Crystal record: LaIn2Al2 (I4/mmm)

This crystal was derived from LaGa2Al2 (I4/mmm) by replacing Ga by In.

Method
Structure relaxed by r2SCAN in our DFT code. Relaxed separately: PBEsol (our DFT code).

Computing times, on virtual CPUs of a shared AMD EPYC server
Method | k-points | One run
r2SCAN (our DFT code) | 9×9×9 | 29 s on 1 CPU
PBEsol (our DFT code) | 9×9×9 | 20 s on 1 CPU
SCAN (GPAW) | 9×9×9 | not given
HSE06 (our DFT code) | 7×7×7 | 29 s on 4 CPUs
HISS (our DFT code) | 7×7×7 | 36 s on 4 CPUs
One run is the wall time to compute the 5-atom cell from scratch, at fixed geometry with those k-points, plus any analysis of its bands, orbitals and charges, which differs between methods.

A machine-learned potential finds that this structure, once disturbed, distorts and gains at least 22 meV per atom. The plasma energy is the unscreened one, from the bands' slopes on the Fermi surface, which was sampled on a fine grid of its own, and not on the k-mesh. It is not the plasmon's energy, which is shifted by transitions between bands. Among metals that have been measured, Drude fits to optical data mostly come within 10% of such values for simple and noble metals. They are up to about 40% lower for transition metals and their compounds, and lower still for strongly correlated ones. The mean over directions is a root mean square. The product ρλ of resistivity and mean free path follows from the Fermi surface alone, which was sampled on a fine grid of its own, and not on the k-mesh. It assumes one mean free path λ for all electrons, and gives neither ρ nor λ by itself. The smaller it is, the less resistivity a thin film's or wire's surfaces add. As a guide to real films it is rough: among metals that have been measured, fits to resistivity against thickness match it for some, and are larger for most, at times tenfold. The mean over directions is a harmonic one.

Structure
Tetragonal, I4/mmm (No. 139), with a = 4.535 Å, c = 11.834 Å
Al 4d (0, 1/2, 1/4)
In 4e (0, 0, 0.3823)
La 2a (0, 0, 0)

Properties
Property | r2SCAN | PBEsol
Formation energy (eV/atom) | −0.327 | −0.264
Volume per atom (Å³) | 24.33 | 23.66
Drude plasma energy (mean over directions), in eV | 4.82 | 4.91
Resistivity times mean free path, ρλ (mean over directions), in 10⁻¹⁶ Ω m² | 14.7 | 14.0

It has no band gap in r2SCAN. It has none in HSE06 or HISS either.

Stability
At 0 K, PBEsol finds a vibration that is very soft or unstable.